Relaxed structures: Mg5SSe4

In Mg5SSe4, a fraction x of the Se atoms was replaced by Te. Every composition used one cell of 10 atoms with 4 of these sites, and the atoms and the lattice relaxed.

Mg5SSe4 (Imm2), relaxed in HSE06 (VASP):
{"group": "Imm2", "cell": {"a": 4.164, "b": 20.842, "c": 5.883}, "sites": [["Mg", "2b", 0, 0.5, 0.9812], ["Mg", "4d", 0, 0.0956, 0.0049], ["Mg", "4d", 0, 0.3, 0.0049], ["S", "2a", 0, 0, 0.2506], ["Se", "4d", 0, 0.1981, 0.2501], ["Se", "4d", 0, 0.4023, 0.2491]]}

Mg5SSe4 (Imm2), relaxed in PBEsol (VASP):
{"group": "Imm2", "cell": {"a": 4.156, "b": 20.805, "c": 5.869}, "sites": [["Mg", "2b", 0, 0.5, 0.0196], ["Mg", "4d", 0, 0.0955, 0.9952], ["Mg", "4d", 0, 0.3, 0.9946], ["S", "2a", 0, 0, 0.7491], ["Se", "4d", 0, 0.198, 0.7499], ["Se", "4d", 0, 0.4024, 0.751]]}

Mg5SSe4 (Imm2), relaxed in r2SCAN (VASP):
{"group": "Imm2", "cell": {"a": 4.158, "b": 20.811, "c": 5.873}, "sites": [["Mg", "2b", 0, 0.5, 0.9813], ["Mg", "4d", 0, 0.0957, 0.0048], ["Mg", "4d", 0, 0.3001, 0.0049], ["S", "2a", 0, 0, 0.2506], ["Se", "4d", 0, 0.1981, 0.2501], ["Se", "4d", 0, 0.4023, 0.2492]]}

Mg5STeSe3 (Cm), relaxed in HSE06 (VASP):
{"group": "Cm", "cell": {"a": 22.097, "b": 4.233, "c": 5.945, "beta": 105.59}, "sites": [["Mg", "2a", 0.0882, 0, 0.0923], ["Mg", "2a", 0.1999, 0.5, 0.6598], ["Mg", "2a", 0.3076, 0, 0.3101], ["Mg", "2a", 0.4044, 0.5, 0.9064], ["Mg", "2a", 0.4999, 0, 0.5262], ["S", "2a", 0.497, 0.5, 0.7478], ["Se", "2a", 0.0937, 0.5, 0.3447], ["Se", "2a", 0.3058, 0.5, 0.5549], ["Se", "2a", 0.4056, 0, 0.1569], ["Te", "2a", 0.1981, 0, 0.9508]]}

Mg5STeSe3 (Cm), relaxed in PBEsol (VASP):
{"group": "Cm", "cell": {"a": 22.071, "b": 4.228, "c": 5.924, "beta": 105.55}, "sites": [["Mg", "2a", 0.0001, 0.5, 0.4723], ["Mg", "2a", 0.0956, 0, 0.0932], ["Mg", "2a", 0.1923, 0.5, 0.6905], ["Mg", "2a", 0.3, 0, 0.3414], ["Mg", "2a", 0.4121, 0.5, 0.9078], ["S", "2a", 0.0032, 0, 0.2529], ["Se", "2a", 0.0941, 0.5, 0.8428], ["Se", "2a", 0.194, 0, 0.445], ["Se", "2a", 0.4065, 0, 0.6553], ["Te", "2a", 0.3021, 0.5, 0.0489]]}

Mg5STeSe3 (Cm), relaxed in r2SCAN (VASP):
{"group": "Cm", "cell": {"a": 22.088, "b": 4.232, "c": 5.936, "beta": 105.58}, "sites": [["Mg", "2a", 0.0002, 0.5, 0.4737], ["Mg", "2a", 0.0957, 0, 0.0934], ["Mg", "2a", 0.1923, 0.5, 0.6896], ["Mg", "2a", 0.3001, 0, 0.3408], ["Mg", "2a", 0.4119, 0.5, 0.9076], ["S", "2a", 0.0031, 0, 0.2523], ["Se", "2a", 0.0944, 0.5, 0.8432], ["Se", "2a", 0.1941, 0, 0.4449], ["Se", "2a", 0.4064, 0, 0.6554], ["Te", "2a", 0.3019, 0.5, 0.0491]]}

Mg5STe2Se2 (Cm), relaxed in PBEsol (VASP):
{"group": "Cm", "cell": {"a": 22.382, "b": 4.299, "c": 6.037, "beta": 105.64}, "sites": [["Mg", "2a", 0.0955, 0, 0.128], ["Mg", "2a", 0.2, 0.5, 0.6907], ["Mg", "2a", 0.3, 0, 0.3309], ["Mg", "2a", 0.4123, 0.5, 0.8975], ["Mg", "2a", 0.4923, 0, 0.4554], ["S", "2a", 0.4988, 0.5, 0.2499], ["Se", "2a", 0.1981, 0, 0.4516], ["Se", "2a", 0.4033, 0, 0.6517], ["Te", "2a", 0.094, 0.5, 0.8413], ["Te", "2a", 0.3058, 0.5, 0.053]]}

Mg5STe2Se2 (Cm), relaxed in r2SCAN (VASP):
{"group": "Cm", "cell": {"a": 22.421, "b": 4.306, "c": 6.051, "beta": 105.66}, "sites": [["Mg", "2a", 0.0956, 0, 0.0633], ["Mg", "2a", 0.2, 0.5, 0.7109], ["Mg", "2a", 0.3002, 0, 0.2694], ["Mg", "2a", 0.4118, 0.5, 0.9257], ["Mg", "2a", 0.4926, 0, 0.528], ["S", "2a", 0.4987, 0.5, 0.7482], ["Se", "2a", 0.1982, 0, 0.9454], ["Se", "2a", 0.4033, 0, 0.1547], ["Te", "2a", 0.0945, 0.5, 0.3468], ["Te", "2a", 0.3053, 0.5, 0.5576]]}

Mg5STe3Se (Cm), relaxed in PBEsol (VASP):
{"group": "Cm", "cell": {"a": 22.738, "b": 4.37, "c": 6.142, "beta": 105.66}, "sites": [["Mg", "2a", 0.0876, 0, 0.0689], ["Mg", "2a", 0.208, 0.5, 0.6888], ["Mg", "2a", 0.3, 0, 0.3185], ["Mg", "2a", 0.4044, 0.5, 0.8808], ["Mg", "2a", 0.4999, 0, 0.5417], ["S", "2a", 0.4969, 0.5, 0.7426], ["Se", "2a", 0.3052, 0.5, 0.5516], ["Te", "2a", 0.0976, 0.5, 0.3517], ["Te", "2a", 0.1981, 0, 0.951], ["Te", "2a", 0.4023, 0, 0.1543]]}

Mg5STe3Se (Cm), relaxed in r2SCAN (VASP):
{"group": "Cm", "cell": {"a": 22.788, "b": 4.379, "c": 6.162, "beta": 105.68}, "sites": [["Mg", "2a", 0.0002, 0.5, 0.4592], ["Mg", "2a", 0.0958, 0, 0.1195], ["Mg", "2a", 0.1998, 0.5, 0.6805], ["Mg", "2a", 0.2923, 0, 0.3115], ["Mg", "2a", 0.4119, 0.5, 0.9311], ["S", "2a", 0.003, 0, 0.2561], ["Se", "2a", 0.1951, 0, 0.448], ["Te", "2a", 0.0979, 0.5, 0.8461], ["Te", "2a", 0.3014, 0.5, 0.049], ["Te", "2a", 0.4025, 0, 0.6492]]}

Mg5STe4 (Imm2), relaxed in HSE06 (VASP):
{"group": "Imm2", "cell": {"a": 4.444, "b": 22.381, "c": 6.252}, "sites": [["Mg", "2b", 0, 0.5, 0.047], ["Mg", "4d", 0, 0.0883, 0.9864], ["Mg", "4d", 0, 0.3, 0.987], ["S", "2a", 0, 0, 0.7487], ["Te", "4d", 0, 0.1949, 0.7509], ["Te", "4d", 0, 0.4058, 0.7529]]}
